Relaxed structures: BaAlGeH

In BaAlGeH, every Al atom was replaced by Sc or Ga. Each began in the structure of BaAlGeH, and the atoms and the lattice relaxed within its symmetry.

BaAlGeH (P3m1), relaxed in LDA (GPAW):
{"group": "P3m1", "cell": {"a": 4.302, "c": 5.043}, "sites": [["Al", "1a", 0, 0, 0.6357], ["Ba", "1b", "1/3", "2/3", 0.0978], ["Ge", "1c", "2/3", "1/3", 0.553], ["H", "1a", 0, 0, 0.9796]]}

BaAlGeH (P3m1), relaxed in MS2 (GPAW):
{"group": "P3m1", "cell": {"a": 4.348, "c": 5.207}, "sites": [["Al", "1a", 0, 0, 0.6412], ["Ba", "1b", "1/3", "2/3", 0.1004], ["Ge", "1c", "2/3", "1/3", 0.5522], ["H", "1a", 0, 0, 0.9722]]}

BaScGeH (P-6m2), relaxed in PBEsol (VASP):
{"group": "P-6m2", "cell": {"a": 4.69, "c": 4.589}, "sites": [["Ba", "1c", "1/3", "2/3", 0], ["Ge", "1f", "2/3", "1/3", 0.5], ["H", "1a", 0, 0, 0], ["Sc", "1b", 0, 0, 0.5]]}

BaScGeH (P-6m2), relaxed in LDA (GPAW):
{"group": "P-6m2", "cell": {"a": 4.652, "c": 4.517}, "sites": [["Ba", "1c", "1/3", "2/3", 0], ["Ge", "1f", "2/3", "1/3", 0.5], ["H", "1a", 0, 0, 0], ["Sc", "1b", 0, 0, 0.5]]}

BaScGeH (P-6m2), relaxed in MS2 (GPAW):
{"group": "P-6m2", "cell": {"a": 4.722, "c": 4.696}, "sites": [["Ba", "1c", "1/3", "2/3", 0], ["Ge", "1f", "2/3", "1/3", 0.5], ["H", "1a", 0, 0, 0], ["Sc", "1b", 0, 0, 0.5]]}

BaGaGeH (P3m1), relaxed in MS2 (GPAW):
{"group": "P3m1", "cell": {"a": 4.334, "c": 5.194}, "sites": [["Ba", "1b", "1/3", "2/3", 0.0945], ["Ga", "1a", 0, 0, 0.6424], ["Ge", "1c", "2/3", "1/3", 0.5454], ["H", "1a", 0, 0, 0.9837]]}

BaScGeH (P3m1), held on the lattice of BaAlGeH, relaxed in PBEsol (VASP):
{"group": "P3m1", "cell": {"a": 4.328, "c": 5.089}, "sites": [["Ba", "1b", "1/3", "2/3", 0.0879], ["Ge", "1c", "2/3", "1/3", 0.526], ["H", "1a", 0, 0, 0.0211], ["Sc", "1a", 0, 0, 0.631]]}

BaScGeH (P3m1), held on the lattice of BaAlGeH, relaxed in LDA (GPAW):
{"group": "P3m1", "cell": {"a": 4.302, "c": 5.043}, "sites": [["Ba", "1b", "1/3", "2/3", 0.0865], ["Ge", "1c", "2/3", "1/3", 0.5282], ["H", "1a", 0, 0, 0.0213], ["Sc", "1a", 0, 0, 0.63]]}

BaScGeH (P3m1), held on the lattice of BaAlGeH, relaxed in MS2 (GPAW):
{"group": "P3m1", "cell": {"a": 4.348, "c": 5.207}, "sites": [["Ba", "1b", "1/3", "2/3", 0.0935], ["Ge", "1c", "2/3", "1/3", 0.5281], ["H", "1a", 0, 0, 0.0117], ["Sc", "1a", 0, 0, 0.6327]]}
